Hexagonal Y5Zn3 from first principles

This crystal was derived from La5Zn3 (P4/mmm) by relaxing it anew from a structure of space group P63/mcm, then replacing La by Y.

How was it computed?
The geometry is from PBEsol (VASP, 500 eV cutoff) under symmetry constraints. Single-point runs followed with the hybrid HSE06 (VASP) and r2SCAN (VASP). Values from the machine-learned potential SevenNet-0 follow a separate relaxation.

Computing times, on virtual CPUs of a shared Intel Xeon server
Method | k-points | One run
PBEsol (VASP) | 4×4×5 | 59 s on 16 CPUs
r2SCAN (VASP) | 4×4×5 | 5.1 min on 8 CPUs
OFR2 (VASP) | 4×4×5 | 5.8 min on 8 CPUs
HSE06 (VASP) | 4×4×6 | 45 min on 16 CPUs
SevenNet-0 | n/a | under 1 s on 1 CPU
One run is the wall time to compute the 16-atom cell from scratch, at fixed geometry with those k-points, plus any analysis of its bands, orbitals and charges, which differs between methods. HSE06 (VASP) takes its exact exchange from every second k-point along each axis.

A machine-learned potential finds that this structure, once disturbed, distorts and gains at least 13 meV per atom. HSE06 tends to make a metal's bands too wide and its moments too large, so a GGA is often nearer to measurement. The density of states is a broadened average over interpolated bands, and can be 20% or more from the value at the Fermi level itself.

Where are the atoms?
The crystal is hexagonal (P63/mcm). Its primitive cell in POSCAR format:
Y5Zn3
1.0
8.5938 0 0
-4.2969 7.4425 0
0 0 6.1543
Zn Y
6 10
Direct
0.5976 0 0.25
0.4024 0 0.75
0.5976 0.5976 0.75
0.4024 0.4024 0.25
0 0.5976 0.25
0 0.4024 0.75
0.3333 0.6667 0
0.6667 0.3333 0
0.6667 0.3333 0.5
0.3333 0.6667 0.5
0.2422 0 0.25
0.7578 0 0.75
0.2422 0.2422 0.75
0.7578 0.7578 0.25
0 0.2422 0.25
0 0.7578 0.75

What does the calculation predict?
Method | Formation energy (eV/atom) | Volume per atom (Å³) | Density of states within 0.4 eV of E_F (states/eV per atom)
PBEsol | −0.184 | 24.60 | 1.44
HSE06 | n/a | n/a | 1.05
SevenNet-0 | −0.264 | 26.32 | n/a
r2SCAN | n/a | n/a | 1.29

It has no band gap in PBEsol. It has none in HSE06 either.

What is known of its stability?
At 0 K, SevenNet-0 finds it unstable, with imaginary vibration at the zone centre (down to 37i cm⁻¹).